Crystal record: RhCoAl (Fmmm)

The starting structure is that of Al2Cu (I4/mcm), with Cu replaced by Rh and half of the Al replaced by Co in one ordered arrangement.

Structure relaxed by PBEsol in the program VASP. Also run on that structure: OFR2 (VASP) and r2SCAN (VASP). Relaxed separately: the machine-learned potential SevenNet-0.

Computing times, on virtual CPUs of a shared Intel Xeon server
Method | k-points | One run
PBEsol (VASP) | 10×10×10 | not given
OFR2 (VASP) | 10×10×10 | not given
r2SCAN (VASP) | 10×10×10 | not given
SevenNet-0 | n/a | under 1 s on 1 CPU
PBEsol+DMFT (w2dynamics) | 10×10×10 | 11 min on 8 CPUs
One run is the wall time to compute the 6-atom cell from scratch, at fixed geometry with those k-points, plus any analysis of its bands, orbitals and charges, which differs between methods. DMFT's k-points and times are for primitive cells, which can have fewer atoms, and one run covers its bands and all the iterations of its loop.

A machine-learned potential finds that this structure, once disturbed, distorts and gains at least 222 meV per atom. OFR2 is an orbital-free form of r2SCAN, made for metals, which takes the density's Laplacian in place of the kinetic energy density. The density of states is a broadened average over interpolated bands, and can be 20% or more from the value at the Fermi level itself. Bulk RhCoAl was computed with parallel spins. At its relaxed geometry under PBEsol, the lower of two antiparallel starts ends about 30 meV per magnetic atom higher, and no other order was tried.

data_RhCoAl
_symmetry_space_group_name_H-M 'Fmmm'
_symmetry_Int_Tables_number 69
_cell_length_a 5.281
_cell_length_b 7.029
_cell_length_c 8.969
_cell_angle_alpha 90
_cell_angle_beta 90
_cell_angle_gamma 90
loop_
_atom_site_label
_atom_site_fract_x
_atom_site_fract_y
_atom_site_fract_z
Al1 0 0 0.3577
Co1 0 0.1725 0
Rh1 0.25 0.25 0.25

At 0 K, SevenNet-0 finds it unstable against strain.

Formation energy (eV/atom): PBEsol gives −0.075, SevenNet-0 gives −0.179
Spin moment per atom (μB): PBEsol gives 0.59, OFR2 gives 0.62, r2SCAN gives 0.70
Volume per atom (Å³): PBEsol gives 13.87, SevenNet-0 gives 15.02
Density of states at E_F (states/eV per atom): PBEsol gives 0.79, OFR2 gives 0.71, r2SCAN gives 0.65

It has no band gap in PBEsol, and the states at the Fermi level are mainly Co d and Rh d. Dynamical mean-field theory (PBEsol+DMFT in w2dynamics; U = 7.3 eV and J = 0.88 eV on Co d; U = 4.5 eV and J = 0.67 eV on Rh d) describes the paramagnet at 600 K. Such results depend on U and J. The paramagnet is a metal whose quasiparticles are damped, so its mass enhancement is rough. It has a mass enhancement of 2.9 and unscreened d moments of up to 1.2 μB.